Relaxed structures: CuZr

In CuZr, every Zr atom was replaced by Sc, Ti, Nb or Ta. Each began in the structure of CuZr, and the atoms and the lattice relaxed within its symmetry.

CuSc (Cmcm), relaxed in PBEsol (VASP):
{"group": "Cmcm", "cell": {"a": 3.236, "b": 9.876, "c": 4.278}, "sites": [["Cu", "4c", 0, 0.075, 0.25], ["Sc", "4c", 0, 0.357, 0.25]]}

CuTi (Cmcm), held on the lattice of CuZr, relaxed in PBEsol (VASP):
{"group": "Cmcm", "cell": {"a": 3.189, "b": 10.406, "c": 4.083}, "sites": [["Cu", "4c", 0, 0.4277, 0.75], ["Ti", "4c", 0, 0.1587, 0.75]]}
